Relaxed structures: YSc3AlN5

Biaxial strain was applied to YSc3AlN5 in the (010) plane. Positive strain is tensile. Indices refer to the conventional cell of the ordered crystal (Cm). On the tetragonal axes of the simpler crystal in which Al and Sc aren't told apart, (010) is of the type {001}. The atoms and the rest of the lattice relaxed, so that the only stress is the imposed one.

YSc3AlN5 (Cm), relaxed in PBEsol (GPAW) (doubtful):
{"group": "Cm", "cell": {"a": 9.952, "b": 4.528, "c": 7.032, "beta": 134.32}, "sites": [["Al", "2a", 0.1881, 0, 0.5869], ["N", "2a", 0.0043, 0.5, 0.0064], ["N", "2a", 0.1096, 0, 0.7895], ["N", "2a", 0.1899, 0.5, 0.5877], ["N", "2a", 0.3047, 0, 0.4225], ["N", "2a", 0.4055, 0.5, 0.2167], ["Sc", "2a", 0.0992, 0.5, 0.794], ["Sc", "2a", 0.2987, 0.5, 0.3996], ["Sc", "2a", 0.4027, 0, 0.2037], ["Y", "2a", 0.4973, 0.5, 0.9928]]}

YSc3AlN5 (Cm), relaxed in SCAN (VASP):
{"group": "Cm", "cell": {"a": 9.992, "b": 4.553, "c": 7.06, "beta": 133.81}, "sites": [["Al", "2a", 0.1791, 0, 0.5752], ["N", "2a", 0.0123, 0.5, 0.0162], ["N", "2a", 0.1124, 0, 0.7891], ["N", "2a", 0.1892, 0.5, 0.5877], ["N", "2a", 0.3036, 0, 0.4264], ["N", "2a", 0.409, 0.5, 0.2211], ["Sc", "2a", 0.097, 0.5, 0.7912], ["Sc", "2a", 0.2974, 0.5, 0.3991], ["Sc", "2a", 0.4039, 0, 0.2036], ["Y", "2a", 0.4963, 0.5, 0.9904]]}

YSc3AlN5 (Cm), -1% biaxial strain in the (010) plane, relaxed in PBEsol (GPAW) (doubtful):
{"group": "Cm", "cell": {"a": 9.853, "b": 4.557, "c": 6.962, "beta": 134.32}, "sites": [["Al", "2a", 0.1927, 0, 0.5925], ["N", "2a", 0.1088, 0, 0.7884], ["N", "2a", 0.19, 0.5, 0.5872], ["N", "2a", 0.3044, 0, 0.4217], ["N", "2a", 0.4044, 0.5, 0.2155], ["N", "2a", 0.4995, 0, 0.9998], ["Sc", "2a", 0.1001, 0.5, 0.7957], ["Sc", "2a", 0.2994, 0.5, 0.4004], ["Sc", "2a", 0.4024, 0, 0.2042], ["Y", "2a", 0.4983, 0.5, 0.9945]]}

YSc3AlN5 (Cm), -1% biaxial strain in the (010) plane, relaxed in SCAN (VASP):
{"group": "Cm", "cell": {"a": 9.892, "b": 4.584, "c": 6.989, "beta": 133.81}, "sites": [["Al", "2a", 0.1849, 0, 0.5823], ["N", "2a", 0.0065, 0.5, 0.0085], ["N", "2a", 0.1118, 0, 0.7885], ["N", "2a", 0.1897, 0.5, 0.5877], ["N", "2a", 0.3035, 0, 0.425], ["N", "2a", 0.408, 0.5, 0.22], ["Sc", "2a", 0.0979, 0.5, 0.7932], ["Sc", "2a", 0.2977, 0.5, 0.3994], ["Sc", "2a", 0.4028, 0, 0.2032], ["Y", "2a", 0.4972, 0.5, 0.9922]]}

YSc3AlN5 (Cm), -0.5% biaxial strain in the (010) plane, relaxed in PBEsol (GPAW) (doubtful):
{"group": "Cm", "cell": {"a": 9.903, "b": 4.542, "c": 6.997, "beta": 134.32}, "sites": [["Al", "2a", 0.1908, 0, 0.5902], ["N", "2a", 0.0015, 0.5, 0.0026], ["N", "2a", 0.1091, 0, 0.7889], ["N", "2a", 0.19, 0.5, 0.5875], ["N", "2a", 0.3045, 0, 0.422], ["N", "2a", 0.4048, 0.5, 0.216], ["Sc", "2a", 0.0996, 0.5, 0.7949], ["Sc", "2a", 0.2992, 0.5, 0.4001], ["Sc", "2a", 0.4026, 0, 0.2041], ["Y", "2a", 0.4979, 0.5, 0.9938]]}

YSc3AlN5 (Cm), -0.5% biaxial strain in the (010) plane, relaxed in SCAN (VASP):
{"group": "Cm", "cell": {"a": 9.942, "b": 4.567, "c": 7.024, "beta": 133.81}, "sites": [["Al", "2a", 0.1815, 0, 0.578], ["N", "2a", 0.0101, 0.5, 0.0131], ["N", "2a", 0.1124, 0, 0.789], ["N", "2a", 0.1894, 0.5, 0.5877], ["N", "2a", 0.3036, 0, 0.4258], ["N", "2a", 0.4085, 0.5, 0.2205], ["Sc", "2a", 0.0976, 0.5, 0.7925], ["Sc", "2a", 0.2974, 0.5, 0.3993], ["Sc", "2a", 0.4029, 0, 0.2029], ["Y", "2a", 0.4967, 0.5, 0.9912]]}

YSc3AlN5 (Cm), +0.5% biaxial strain in the (010) plane, relaxed in PBEsol (GPAW) (doubtful):
{"group": "Cm", "cell": {"a": 10.002, "b": 4.513, "c": 7.067, "beta": 134.32}, "sites": [["Al", "2a", 0.1853, 0, 0.5834], ["N", "2a", 0.0073, 0.5, 0.0105], ["N", "2a", 0.1101, 0, 0.7902], ["N", "2a", 0.1897, 0.5, 0.588], ["N", "2a", 0.3048, 0, 0.4232], ["N", "2a", 0.4062, 0.5, 0.2174], ["Sc", "2a", 0.0987, 0.5, 0.793], ["Sc", "2a", 0.2983, 0.5, 0.3991], ["Sc", "2a", 0.4029, 0, 0.2033], ["Y", "2a", 0.4968, 0.5, 0.9918]]}

YSc3AlN5 (Cm), +0.5% biaxial strain in the (010) plane, relaxed in SCAN (VASP):
{"group": "Cm", "cell": {"a": 10.042, "b": 4.538, "c": 7.094, "beta": 133.81}, "sites": [["Al", "2a", 0.1767, 0, 0.5724], ["N", "2a", 0.0146, 0.5, 0.0195], ["N", "2a", 0.1127, 0, 0.7896], ["N", "2a", 0.1889, 0.5, 0.5878], ["N", "2a", 0.3039, 0, 0.4272], ["N", "2a", 0.4095, 0.5, 0.2216], ["Sc", "2a", 0.0966, 0.5, 0.7903], ["Sc", "2a", 0.2971, 0.5, 0.3989], ["Sc", "2a", 0.404, 0, 0.2031], ["Y", "2a", 0.496, 0.5, 0.9897]]}

YSc3AlN5 (Cm), +1% biaxial strain in the (010) plane, relaxed in PBEsol (GPAW) (doubtful):
{"group": "Cm", "cell": {"a": 10.052, "b": 4.499, "c": 7.102, "beta": 134.32}, "sites": [["Al", "2a", 0.1823, 0, 0.5798], ["N", "2a", 0.0103, 0.5, 0.0148], ["N", "2a", 0.1106, 0, 0.7908], ["N", "2a", 0.1896, 0.5, 0.5883], ["N", "2a", 0.305, 0, 0.424], ["N", "2a", 0.4068, 0.5, 0.218], ["Sc", "2a", 0.0982, 0.5, 0.792], ["Sc", "2a", 0.2979, 0.5, 0.3987], ["Sc", "2a", 0.403, 0, 0.2028], ["Y", "2a", 0.4963, 0.5, 0.9908]]}

YSc3AlN5 (Cm), +1% biaxial strain in the (010) plane, relaxed in SCAN (VASP):
{"group": "Cm", "cell": {"a": 10.092, "b": 4.523, "c": 7.13, "beta": 133.81}, "sites": [["Al", "2a", 0.1747, 0, 0.57], ["N", "2a", 0.0166, 0.5, 0.0225], ["N", "2a", 0.113, 0, 0.7901], ["N", "2a", 0.1887, 0.5, 0.5879], ["N", "2a", 0.3041, 0, 0.4284], ["N", "2a", 0.4099, 0.5, 0.2221], ["Sc", "2a", 0.0962, 0.5, 0.7891], ["Sc", "2a", 0.2969, 0.5, 0.3988], ["Sc", "2a", 0.4042, 0, 0.2021], ["Y", "2a", 0.4957, 0.5, 0.9891]]}

YSc3AlN5 (Cm), +1% biaxial strain in the (010) plane, other dimensions held, relaxed in PBEsol (GPAW) (doubtful):
{"group": "Cm", "cell": {"a": 10.052, "b": 4.528, "c": 7.102, "beta": 134.32}, "sites": [["Al", "2a", 0.183, 0, 0.5809], ["N", "2a", 0.0093, 0.5, 0.0134], ["N", "2a", 0.1103, 0, 0.7905], ["N", "2a", 0.1896, 0.5, 0.5882], ["N", "2a", 0.305, 0, 0.4237], ["N", "2a", 0.4068, 0.5, 0.2179], ["Sc", "2a", 0.0981, 0.5, 0.7921], ["Sc", "2a", 0.298, 0.5, 0.3988], ["Sc", "2a", 0.4032, 0, 0.203], ["Y", "2a", 0.4967, 0.5, 0.9915]]}

YSc3AlN5 (Cm), +1% biaxial strain in the (010) plane, other dimensions held, relaxed in SCAN (VASP):
{"group": "Cm", "cell": {"a": 10.092, "b": 4.552, "c": 7.13, "beta": 133.81}, "sites": [["Al", "2a", 0.1745, 0, 0.5699], ["N", "2a", 0.0164, 0.5, 0.0224], ["N", "2a", 0.1128, 0, 0.7898], ["N", "2a", 0.1887, 0.5, 0.588], ["N", "2a", 0.304, 0, 0.4284], ["N", "2a", 0.41, 0.5, 0.2222], ["Sc", "2a", 0.096, 0.5, 0.7888], ["Sc", "2a", 0.2971, 0.5, 0.3989], ["Sc", "2a", 0.4043, 0, 0.2017], ["Y", "2a", 0.4961, 0.5, 0.9898]]}
